Monoclinic In2Ga2P3Bi from first principles

This crystal was modelled from In2Ga2P3Sb (Cm; itself made from GaP by substitution) by replacing Sb by Bi.

How was it computed?
The geometry is from PBEsol (420 eV cutoff) under symmetry constraints. Values from the machine-learned potential PET-OMat-S follow a separate relaxation.

Computing times, on virtual CPUs of a shared Intel Xeon (Granite Rapids) server
Method | k-points | One run
PBEsol | 9×9×5 | 4.1 min on 2 CPUs
r2SCAN | 9×9×5 | 3.5 min on 2 CPUs
PET-OMat-S | n/a | under 1 s on 1 CPU
One run is the wall time to compute the 8-atom cell from scratch, at fixed geometry with those k-points, plus any analysis of its bands, orbitals and charges, which differs between methods.

The density of states is a broadened average over interpolated bands, and can be 20% or more from the value at the Fermi level itself. The orbitals' densities at the program's own Fermi level add up to more than the PBEsol density of states. Two such values in three are over 10% too low, and some by half. The formation energy's elemental references include orthorhombic P.

Where are the atoms?
{"space_group": "Cm (No. 8)", "abc_angstrom": [13.858, 4.09, 7.231], "angles": [90, 99.98, 90], "sites": [["P", "2a", 0.8029, 0, 0.918], ["P", "2a", 0.07, 0, 0.6863], ["P", "2a", 0.5549, 0, 0.1937], ["Ga", "2a", 0.5228, 0, 0.5098], ["Ga", "2a", 0.2429, 0, 0.7665], ["In", "2a", 0.9917, 0, 0.9942], ["In", "2a", 0.7395, 0, 0.2219], ["Bi", "2a", 0.3253, 0, 0.4596]]}

What does the calculation predict?
Property | Method and value
Formation energy (eV/atom) | PBEsol gives −0.131, PET-OMat-S gives −0.155
Volume per atom (Å³) | PBEsol gives 25.23, PET-OMat-S gives 26.37
Bulk modulus (GPa) | PET-OMat-S gives 52
Density of states at E_F (states/eV per atom) | PBEsol gives 0.08
Highest phonon at Γ (cm⁻¹) | PBEsol gives 339, PET-OMat-S gives 327

It has no band gap in PBEsol. The tight-binding model GFN1-xTB has no result, as it failed a test of convergence.

What is known of its stability?
At 0 K, PBEsol finds a vibration that is very soft or unstable.